Relaxed structures: CoFeBi2O8

Biaxial strain was applied to CoFeBi2O8 in the (100) plane. Positive strain is tensile. Indices refer to the conventional cell of the ordered crystal (Cmmm). The atoms and the rest of the lattice relaxed, so that the only stress is the imposed one.

CoFeBi2O8 (Cmmm), +0.75% biaxial strain in the (100) plane, spin-polarized, relaxed in r2SCAN (VASP):
{"group": "Cmmm", "cell": {"a": 6.485, "b": 6.58, "c": 6.618}, "sites": [["Bi", "4k", 0, 0, 0.2487], ["Co", "2c", 0, 0.5, 0.5], ["Fe", "2b", 0, 0.5, 0], ["O", "4g", 0.2152, 0, 0], ["O", "4h", 0.2131, 0, 0.5], ["O", "8n", 0, 0.3234, 0.236]]}

CoFeBi2O8 (Cmmm), +0.75% biaxial strain in the (100) plane, spin-polarized, relaxed in PBEsol (GPAW):
{"group": "Cmmm", "cell": {"a": 6.509, "b": 6.627, "c": 6.56}, "sites": [["Bi", "4k", 0, 0, 0.2494], ["Co", "2c", 0, 0.5, 0.5], ["Fe", "2b", 0, 0.5, 0], ["O", "4g", 0.2159, 0, 0], ["O", "4h", 0.221, 0, 0.5], ["O", "8n", 0, 0.3273, 0.2408]]}

CoFeBi2O8 (Cmmm), +1.5% biaxial strain in the (100) plane, spin-polarized, relaxed in r2SCAN (VASP):
{"group": "Cmmm", "cell": {"a": 6.458, "b": 6.629, "c": 6.668}, "sites": [["Bi", "4k", 0, 0, 0.2486], ["Co", "2c", 0, 0.5, 0.5], ["Fe", "2b", 0, 0.5, 0], ["O", "4g", 0.2148, 0, 0], ["O", "4h", 0.2133, 0, 0.5], ["O", "8n", 0, 0.3235, 0.2356]]}

CoFeBi2O8 (Cmmm), +1.5% biaxial strain in the (100) plane, spin-polarized, relaxed in PBEsol (GPAW):
{"group": "Cmmm", "cell": {"a": 6.482, "b": 6.676, "c": 6.609}, "sites": [["Bi", "4k", 0, 0, 0.2491], ["Co", "2c", 0, 0.5, 0.5], ["Fe", "2b", 0, 0.5, 0], ["O", "4g", 0.2154, 0, 0], ["O", "4h", 0.2207, 0, 0.5], ["O", "8n", 0, 0.3274, 0.2395]]}

CoFeBi2O8 (Cmmm), +2.25% biaxial strain in the (100) plane, other dimensions held, spin-polarized, relaxed in r2SCAN (VASP):
{"group": "Cmmm", "cell": {"a": 6.513, "b": 6.678, "c": 6.717}, "sites": [["Bi", "4k", 0, 0, 0.2483], ["Co", "2c", 0, 0.5, 0.5], ["Fe", "2b", 0, 0.5, 0], ["O", "4g", 0.215, 0, 0], ["O", "4h", 0.2136, 0, 0.5], ["O", "8n", 0, 0.3237, 0.2345]]}

CoFeBi2O8 (Cmmm), +2.25% biaxial strain in the (100) plane, other dimensions held, spin-polarized, relaxed in PBEsol (GPAW):
{"group": "Cmmm", "cell": {"a": 6.534, "b": 6.725, "c": 6.657}, "sites": [["Bi", "4k", 0, 0, 0.2487], ["Co", "2c", 0, 0.5, 0.5], ["Fe", "2b", 0, 0.5, 0], ["O", "4g", 0.2157, 0, 0], ["O", "4h", 0.2222, 0, 0.5], ["O", "8n", 0, 0.3279, 0.2384]]}
